Relaxed structures: Sr2CdAs2

In Sr2CdAs2, a fraction x of the Cd atoms was replaced by Hg. Every composition used one cell of 10 atoms with 2 of these sites, and the atoms and the lattice relaxed.

Sr2CdAs2 (Cmc21), relaxed in SG4 (VASP):
{"group": "Cmc2_1", "cell": {"a": 4.434, "b": 16.751, "c": 7.548}, "sites": [["As", "4a", 0, 0.1756, 0.2516], ["As", "4a", 0, 0.4366, 0.2076], ["Cd", "4a", 0, 0.4044, 0.8436], ["Sr", "4a", 0, 0.034, 0.0009], ["Sr", "4a", 0, 0.2033, 0.6583]]}

Sr2CdAs2 (Cmc21), relaxed in HISS (our DFT code):
{"group": "Cmc2_1", "cell": {"a": 4.449, "b": 16.918, "c": 7.675}, "sites": [["As", "4a", 0, 0.1744, 0.2446], ["As", "4a", 0, 0.438, 0.2955], ["Cd", "4a", 0, 0.4048, 0.6552], ["Sr", "4a", 0, 0.0355, 0.4997], ["Sr", "4a", 0, 0.2031, 0.8429]]}

Sr4CdHgAs4 (Cm), relaxed in PBEsol (our DFT code):
{"group": "Cm", "cell": {"a": 16.73, "b": 4.425, "c": 7.543, "beta": 90.05}, "sites": [["As", "2a", 0.0636, 0.5, 0.2882], ["As", "2a", 0.1765, 0, 0.75], ["As", "2a", 0.3244, 0.5, 0.2499], ["As", "2a", 0.4346, 0, 0.7928], ["Cd", "2a", 0.4042, 0, 0.1574], ["Hg", "2a", 0.0958, 0.5, 0.6551], ["Sr", "2a", 0.034, 0, 0.9959], ["Sr", "2a", 0.2031, 0, 0.3438], ["Sr", "2a", 0.2966, 0.5, 0.8434], ["Sr", "2a", 0.4672, 0.5, 0.4995]]}

Sr4CdHgAs4 (Cm), relaxed in r2SCAN (our DFT code):
{"group": "Cm", "cell": {"a": 16.976, "b": 4.463, "c": 7.645, "beta": 90.06}, "sites": [["As", "2a", 0.0628, 0.5, 0.2887], ["As", "2a", 0.1759, 0, 0.7494], ["As", "2a", 0.325, 0.5, 0.2496], ["As", "2a", 0.4349, 0, 0.7942], ["Cd", "2a", 0.404, 0, 0.157], ["Hg", "2a", 0.0964, 0.5, 0.6537], ["Sr", "2a", 0.0343, 0, 0.9956], ["Sr", "2a", 0.2027, 0, 0.3441], ["Sr", "2a", 0.2969, 0.5, 0.8437], ["Sr", "2a", 0.4671, 0.5, 0.5001]]}

Sr4CdHgAs4 (Cm), relaxed in SG4 (VASP):
{"group": "Cm", "cell": {"a": 16.755, "b": 4.438, "c": 7.528, "beta": 90.06}, "sites": [["As", "2a", 0.0637, 0.5, 0.2881], ["As", "2a", 0.1763, 0, 0.7508], ["As", "2a", 0.3244, 0.5, 0.2507], ["As", "2a", 0.4347, 0, 0.7922], ["Cd", "2a", 0.404, 0, 0.1578], ["Hg", "2a", 0.0962, 0.5, 0.6555], ["Sr", "2a", 0.0335, 0, 0.9961], ["Sr", "2a", 0.203, 0, 0.3428], ["Sr", "2a", 0.2966, 0.5, 0.8421], ["Sr", "2a", 0.4677, 0.5, 0.4997]]}

Sr4CdHgAs4 (Cm), relaxed in HISS (our DFT code):
{"group": "Cm", "cell": {"a": 16.92, "b": 4.447, "c": 7.657, "beta": 90.09}, "sites": [["As", "2a", 0.0636, 0.5, 0.2045], ["As", "2a", 0.1745, 0, 0.7534], ["As", "2a", 0.3252, 0.5, 0.2534], ["As", "2a", 0.4377, 0, 0.7081], ["Cd", "2a", 0.0955, 0.5, 0.8432], ["Hg", "2a", 0.4043, 0, 0.346], ["Sr", "2a", 0.0338, 0, 0.4994], ["Sr", "2a", 0.2031, 0, 0.1568], ["Sr", "2a", 0.2972, 0.5, 0.656], ["Sr", "2a", 0.4649, 0.5, 0.0031]]}

Sr2HgAs2 (Cmc21), relaxed in PBEsol (our DFT code):
{"group": "Cmc2_1", "cell": {"a": 4.429, "b": 16.719, "c": 7.529}, "sites": [["As", "4a", 0, 0.1764, 0.248], ["As", "4a", 0, 0.4343, 0.2119], ["Hg", "4a", 0, 0.4041, 0.8434], ["Sr", "4a", 0, 0.0324, 0.0035], ["Sr", "4a", 0, 0.2033, 0.6552]]}

Sr2HgAs2 (Cmc21), relaxed in r2SCAN (our DFT code):
{"group": "Cmc2_1", "cell": {"a": 4.465, "b": 16.977, "c": 7.629}, "sites": [["As", "4a", 0, 0.1759, 0.2479], ["As", "4a", 0, 0.4348, 0.2112], ["Hg", "4a", 0, 0.4035, 0.8445], ["Sr", "4a", 0, 0.0324, 0.0035], ["Sr", "4a", 0, 0.2028, 0.6549]]}

Sr2HgAs2 (Cmc21), relaxed in SG4 (VASP):
{"group": "Cmc2_1", "cell": {"a": 4.441, "b": 16.746, "c": 7.513}, "sites": [["As", "4a", 0, 0.1763, 0.2471], ["As", "4a", 0, 0.4344, 0.2121], ["Hg", "4a", 0, 0.4037, 0.8431], ["Sr", "4a", 0, 0.0319, 0.0033], ["Sr", "4a", 0, 0.2033, 0.6564]]}
